Hexagonal Mo4AlGeC2 from first principles

The starting structure is a calculated one from the Open Quantum Materials Database.

How was it computed?
Structure relaxed by r2SCAN in a DFT program. Relaxed separately: PBEsol.

Computing times, on virtual CPUs of a shared AMD EPYC server
Method | k-points | One run
r2SCAN | 14×14×3 | 47 s on 1 CPU
PBEsol | 14×14×3 | 29 s on 1 CPU
r2SCAN+SOC | 14×14×3 | 87 s on 1 CPU
HSE06 | 11×11×3 | 44 s on 4 CPUs
One run is the wall time to compute the 8-atom cell from scratch, at fixed geometry with those k-points, plus any analysis of its bands, orbitals and charges, which differs between methods.

The formation energy's elemental references include diamond-cubic C. The resistivity is only the part that phonons cause in a perfect, ordered crystal, by the Boltzmann equation with harmonic phonons and no thermal expansion. In tests, half of 74 compounds measured 1.1 to 2 times r2SCAN's value, or 1.2 to 2.1 times PBEsol's, in part from their defects. A quarter measured more, carbides often several times as much, and a few about a third less than was computed. With a mean free path under about 3 nm a real metal's resistivity begins to saturate. That is left out, and may be why PBEsol puts titanium's and vanadium's about 25% high. Vanadium's is 60% high in r2SCAN, which makes its coupling too strong. The mean over directions is the inverse of the mean conductivity, and is near a polycrystal's value.

Where are the atoms?
The crystal is hexagonal (P-6m2). Its primitive cell in POSCAR format:
Mo4AlGeC2
1.0
3.072 0 0
-1.536 2.6604 0
0 0 12.9908
C Al Ge Mo
2 1 1 4
Direct
0.6667 0.3333 0.2547
0.6667 0.3333 0.7453
0 0 0
0.3333 0.6667 0.5
0 0 0.3453
0 0 0.6547
0.3333 0.6667 0.1666
0.3333 0.6667 0.8334

What does the calculation predict?
Formation energy (eV/atom): r2SCAN gives −0.135, PBEsol gives −0.185
Volume per atom (Å³): r2SCAN gives 13.27, PBEsol gives 13.06
Resistivity from phonons at 300 K (mean over directions), in μΩ cm: r2SCAN gives 41.6, PBEsol gives 33.9
Bulk modulus (GPa): PBEsol gives 213

It has no band gap in r2SCAN, and the states at the Fermi level are mainly Mo d. It has none in HSE06 either.

What is known of its stability?
At 0 K, r2SCAN finds no imaginary vibration in a supercell of 400 atoms.